Relaxed structures: SrCaMnSe3

One point defect at a time was put into SrCaMnSe3: Mn vacancy; Se vacancy (6-fold site). The perfect cell has 36 atoms. Its lattice was held, and the atoms relaxed.

A neutral Mn vacancy in SrCaMnSe3 (Cmcm), 36-atom cell, spin-polarized, not the ground state, relaxed in r2SCAN:
{"group": "Amm2", "cell": {"a": 11.13, "b": 12.6, "c": 13.783}, "sites": [["Ca", "4c", 0.2486, 0, 0.3313], ["Ca", "8f", 0.2398, 0.1603, 0.8361], ["Mn", "2b", 0.5, 0, 0.8085], ["Mn", "4d", 0, 0.1654, 0.3565], ["Mn", "4e", 0.5, 0.1681, 0.309], ["Se", "2a", 0, 0, 0.2512], ["Se", "2b", 0.5, 0, 0.4136], ["Se", "4c", 0.1889, 0, 0.9813], ["Se", "4c", 0.3278, 0, 0.6949], ["Se", "4d", 0, 0.179, 0.7472], ["Se", "4e", 0.5, 0.1679, 0.9131], ["Se", "8f", 0.173, 0.1646, 0.4701], ["Se", "8f", 0.3309, 0.1685, 0.1966], ["Sr", "2a", 0, 0, 0.5877], ["Sr", "2b", 0.5, 0, 0.0835], ["Sr", "4d", 0, 0.16, 0.0693], ["Sr", "4e", 0.5, 0.1667, 0.5883]]}

A neutral Mn vacancy in SrCaMnSe3 (Cmcm), 36-atom cell, spin-polarized, not the ground state, relaxed in PBEsol:
{"group": "Amm2", "cell": {"a": 10.923, "b": 12.436, "c": 13.49}, "sites": [["Ca", "4c", 0.2493, 0, 0.3308], ["Ca", "8f", 0.2413, 0.1606, 0.8371], ["Mn", "2b", 0.5, 0, 0.8063], ["Mn", "4d", 0, 0.1646, 0.3598], ["Mn", "4e", 0.5, 0.1678, 0.3061], ["Se", "2a", 0, 0, 0.2541], ["Se", "2b", 0.5, 0, 0.4105], ["Se", "4c", 0.195, 0, 0.9846], ["Se", "4c", 0.327, 0, 0.6924], ["Se", "4d", 0, 0.1817, 0.7494], ["Se", "4e", 0.5, 0.1685, 0.9097], ["Se", "8f", 0.1737, 0.164, 0.4734], ["Se", "8f", 0.3298, 0.1691, 0.1942], ["Sr", "2a", 0, 0, 0.5897], ["Sr", "2b", 0.5, 0, 0.0813], ["Sr", "4d", 0, 0.1584, 0.0692], ["Sr", "4e", 0.5, 0.1667, 0.5863]]}

A neutral Se vacancy (6-fold site) in SrCaMnSe3 (Cmcm), 36-atom cell, spin-polarized, not the ground state, relaxed in r2SCAN:
{"group": "Amm2", "cell": {"a": 11.13, "b": 12.6, "c": 13.783}, "sites": [["Ca", "4c", 0.2522, 0, 0.3355], ["Ca", "8f", 0.2481, 0.168, 0.8341], ["Mn", "2a", 0, 0, 0.8569], ["Mn", "2b", 0.5, 0, 0.8085], ["Mn", "4d", 0, 0.143, 0.3532], ["Mn", "4e", 0.5, 0.1666, 0.3076], ["Se", "2b", 0.5, 0, 0.4164], ["Se", "4c", 0.1725, 0, 0.9727], ["Se", "4c", 0.3251, 0, 0.6965], ["Se", "4d", 0, 0.172, 0.7534], ["Se", "4e", 0.5, 0.1673, 0.9159], ["Se", "8f", 0.1727, 0.1653, 0.4702], ["Se", "8f", 0.3249, 0.1655, 0.1954], ["Sr", "2a", 0, 0, 0.5793], ["Sr", "2b", 0.5, 0, 0.0888], ["Sr", "4d", 0, 0.171, 0.0739], ["Sr", "4e", 0.5, 0.1664, 0.59]]}

A neutral Se vacancy (6-fold site) in SrCaMnSe3 (Cmcm), 36-atom cell, spin-polarized, not the ground state, relaxed in PBEsol:
{"group": "Amm2", "cell": {"a": 10.923, "b": 12.436, "c": 13.49}, "sites": [["Ca", "4c", 0.2488, 0, 0.3334], ["Ca", "8f", 0.2488, 0.1676, 0.8343], ["Mn", "2a", 0, 0, 0.8606], ["Mn", "2b", 0.5, 0, 0.8049], ["Mn", "4d", 0, 0.1493, 0.3589], ["Mn", "4e", 0.5, 0.1663, 0.3039], ["Se", "2b", 0.5, 0, 0.4125], ["Se", "4c", 0.1738, 0, 0.9763], ["Se", "4c", 0.3237, 0, 0.6931], ["Se", "4d", 0, 0.1709, 0.7562], ["Se", "4e", 0.5, 0.1673, 0.913], ["Se", "8f", 0.1747, 0.1657, 0.4739], ["Se", "8f", 0.3232, 0.166, 0.1919], ["Sr", "2a", 0, 0, 0.5809], ["Sr", "2b", 0.5, 0, 0.0864], ["Sr", "4d", 0, 0.1695, 0.0785], ["Sr", "4e", 0.5, 0.1662, 0.5871]]}
